Relaxed structures: TiSi2C3

In TiSi2C3, every Ti atom was replaced by Nb, Hf or Ta. Each began in the structure of TiSi2C3, and the atoms and the lattice relaxed within its symmetry.

HfSi2C3 (P3m1), relaxed in PBEsol (VASP):
{"group": "P3m1", "cell": {"a": 3.217, "c": 16.146}, "sites": [["C", "1a", 0, 0, 0.4529], ["C", "1a", 0, 0, 0.7971], ["C", "1b", "1/3", "2/3", 0.145], ["C", "1b", "1/3", "2/3", 0.6044], ["C", "1c", "2/3", "1/3", 0.2985], ["C", "1c", "2/3", "1/3", 0.9501], ["Hf", "1a", 0, 0, 0.66], ["Hf", "1b", "1/3", "2/3", 0.0082], ["Si", "1a", 0, 0, 0.3348], ["Si", "1b", "1/3", "2/3", 0.4897], ["Si", "1c", "2/3", "1/3", 0.18], ["Si", "1c", "2/3", "1/3", 0.833]]}

TaSi2C3 (P3m1), relaxed in PBEsol (VASP):
{"group": "P3m1", "cell": {"a": 3.16, "c": 16.077}, "sites": [["C", "1a", 0, 0, 0.4526], ["C", "1a", 0, 0, 0.7983], ["C", "1b", "1/3", "2/3", 0.1412], ["C", "1b", "1/3", "2/3", 0.607], ["C", "1c", "2/3", "1/3", 0.2968], ["C", "1c", "2/3", "1/3", 0.9526], ["Si", "1a", 0, 0, 0.3334], ["Si", "1b", "1/3", "2/3", 0.4899], ["Si", "1c", "2/3", "1/3", 0.1775], ["Si", "1c", "2/3", "1/3", 0.8318], ["Ta", "1a", 0, 0, 0.6647], ["Ta", "1b", "1/3", "2/3", 0.0079]]}

HfSi2C3 (P3m1), held on the lattice of TiSi2C3, relaxed in PBEsol (VASP):
{"group": "P3m1", "cell": {"a": 3.147, "c": 15.637}, "sites": [["C", "1a", 0, 0, 0.4529], ["C", "1a", 0, 0, 0.7978], ["C", "1b", "1/3", "2/3", 0.1461], ["C", "1b", "1/3", "2/3", 0.604], ["C", "1c", "2/3", "1/3", 0.2988], ["C", "1c", "2/3", "1/3", 0.9498], ["Hf", "1a", 0, 0, 0.6604], ["Hf", "1b", "1/3", "2/3", 0.0092], ["Si", "1a", 0, 0, 0.3342], ["Si", "1b", "1/3", "2/3", 0.4887], ["Si", "1c", "2/3", "1/3", 0.1797], ["Si", "1c", "2/3", "1/3", 0.8322]]}
